Computed properties of AgCdBi (C2/m)

AgCdBi was modelled from AgZnBi (C2/m) by replacing Zn by Cd.

r2SCAN: meta-GGA DFT (our DFT code), gave the structure
HSE06: hybrid DFT (our DFT code), relaxed for itself
PBEsol: plane-wave DFT (our DFT code), relaxed for itself
MACE-MPA-0: machine-learned potential, relaxed for itself

Computing times, on virtual CPUs of a shared AMD EPYC server
Method | k-points | One run
r2SCAN (our DFT code) | 9×9×5 | 1.7 min on 1 CPU
PBEsol (our DFT code) | 9×9×5 | 62 s on 1 CPU
r2SCAN+SOC (our DFT code) | 9×9×5 | 2.6 min on 2 CPUs
HSE06 (our DFT code) | 7×7×4 | 1.7 min on 4 CPUs
HSE06 (VASP) | 8×8×4 | not given
MACE-MPA-0 | n/a | under 1 s on 1 CPU
One run is the wall time to compute the 6-atom cell from scratch, at fixed geometry with those k-points, plus any analysis of its bands, orbitals and charges, which differs between methods. HSE06 (VASP) takes its exact exchange from every second k-point along each axis.

A machine-learned potential finds that this structure, once disturbed, distorts and gains at least 34 meV per atom. HSE06 tends to make a metal's bands too wide and its moments too large, so a GGA is often nearer to measurement. The density of states is a broadened average over interpolated bands, and can be 20% or more from the value at the Fermi level itself.

data_AgCdBi
_symmetry_space_group_name_H-M 'C2/m'
_symmetry_Int_Tables_number 12
_cell_length_a 8.679
_cell_length_b 4.859
_cell_length_c 8.151
_cell_angle_alpha 90
_cell_angle_beta 117.33
_cell_angle_gamma 90
loop_
_atom_site_label
_atom_site_fract_x
_atom_site_fract_y
_atom_site_fract_z
Cd1 0.4724 0 0.3023
Ag1 0.1761 0 0.3879
Bi1 0.7499 0 0.1713

Property | r2SCAN | HSE06 | PBEsol | MACE-MPA-0
Formation energy (eV/atom) | 0.067 | 0.027 | 0.061 | 0.050
Volume per atom (Å³) | 25.45 | 25.61 | 24.30 | 26.21
Bulk modulus (GPa) | n/a | n/a | 60 | n/a
Density of states at E_F (states/eV per atom) | 0.21 | 0.18 | 0.22 | n/a
Shear modulus (GPa) | n/a | n/a | 13 | n/a
Debye temperature from elasticity (K) | n/a | n/a | 132 | n/a
Highest phonon at Γ (cm⁻¹) | 134 | 132 | 141 | 114

It has no band gap in r2SCAN, and the states at the Fermi level are mainly Bi p. It has none in HSE06 either.

At 0 K, r2SCAN finds no imaginary vibration at the zone centre, though MACE-MPA-0 finds almost no stiffness against one strain. In r2SCAN it is unstable against its elements.